Crystal record: Pd9AuSn2 (P-3m1)

This crystal was modelled from Ni9AuSn2 (P-3m1; itself made from Ni3Sn by substitution) by replacing Ni by Pd.

Structure relaxed by PBEsol in our DFT code. Also run on that structure: the hybrid HSE06 (our DFT code) and r2SCAN (VASP). Relaxed separately: the machine-learned potential MACE-MPA-0.

Computing times, on virtual CPUs of a shared AMD EPYC server
Method | k-points | One run
PBEsol (our DFT code) | 9×9×3 | 53 s on 1 CPU
r2SCAN (VASP) | 9×9×3 | not given
HSE06 (our DFT code) | 9×9×3 | 82 s on 12 CPUs
HSE12s (our DFT code) | 9×9×3 | 61 s on 12 CPUs
MACE-MPA-0 | n/a | under 1 s on 1 CPU
One run is the wall time to compute the 12-atom cell from scratch, at fixed geometry with those k-points, plus any analysis of its bands, orbitals and charges, which differs between methods.

A machine-learned potential finds that this structure, once disturbed, distorts and gains at least 30 meV per atom. HSE06 tends to make a metal's bands too wide and its moments too large, so a GGA is often nearer to measurement. The density of states is a broadened average over interpolated bands, and can be 20% or more from the value at the Fermi level itself.

The crystal is trigonal (P-3m1). Its primitive cell in extended XYZ format, in Å:
12
Lattice="4.4488 0 0 -2.2244 3.8528 0 0 0 10.902" pbc="T T T"
Pd 0 0 5.451
Pd 0 2.569 6.368
Pd 2.224 1.284 4.534
Pd 2.224 1.284 1.758
Pd 0 0 2.747
Pd 0 2.569 0.952
Pd 0 2.569 9.144
Pd 2.224 1.284 9.95
Pd 0 0 8.155
Sn 2.224 1.284 7.29
Sn 0 2.569 3.611
Au 0 0 0

Formation energy (eV/atom): PBEsol gives −0.346, MACE-MPA-0 gives −0.330
Volume per atom (Å³): PBEsol gives 15.57, MACE-MPA-0 gives 16.45
Density of states within 0.4 eV of E_F (states/eV per atom): PBEsol gives 0.52, HSE06 gives 0.33, r2SCAN gives 0.46

It has no band gap in PBEsol, and the states at the Fermi level are mainly Pd d. It has none in HSE06 or HSE12s either.

At 0 K, MACE-MPA-0 finds almost no stiffness against one strain.